Relaxed structures: Ti3Nb2N5

The amount of P in Ti3Nb2N5 was varied, by putting it in place of one N atom (next to 6 Ti) in cells of 20 and 10 atoms. In each cell the atoms and the lattice relaxed.

P substituting for N (next to 6 Ti) in Ti3Nb2N5 (I4/mmm), 10% P, relaxed in PBEsol (VASP):
20
Lattice="3.1215 3.1215 -0.002 3.0697 -3.0697 0 -1.5572 -1.5572 -10.8224" pbc="T T T"
N 1.536 -1.538 -10.82
Ti 0.001 -0.003 -10.82
Ti 3.097 0.023 -10.821
P 1.562 1.558 -10.821
Ti 1.529 -1.545 -8.716
N -0.004 -0.009 -8.653
N 3.102 0.028 -8.638
Ti 1.576 1.572 -8.514
N 1.604 -1.47 -6.575
Nb -0.091 -0.096 -6.494
Nb 3.166 0.092 -6.458
N 1.467 1.462 -6.479
Nb 1.463 -1.611 -4.36
N 0.093 0.089 -4.339
Nb 1.651 1.647 -4.324
N 3.025 -0.049 -4.243
Ti -0.016 -0.021 -2.305
N 1.528 -1.547 -2.181
N 1.564 1.559 -2.165
Ti 3.1 0.026 -2.102

P substituting for N (next to 6 Ti) in Ti3Nb2N5 (I4/mmm), 20% P, relaxed in PBEsol (VASP):
10
Lattice="0 -3.0745 0 -3.0745 0 0 1.5372 -1.5372 -11.9494" pbc="T T T"
Ti -0.023 -3.07 -11.223
N -0.023 -3.07 -9.267
Ti -1.56 -1.532 -9.237
Nb -0.023 -3.07 -7.176
N -1.56 -1.532 -7.159
N -0.023 -3.07 -4.916
Nb -1.56 -1.532 -4.879
Ti -0.023 -3.07 -2.823
N -1.56 -1.532 -2.766
P -0.023 -3.07 -0.201
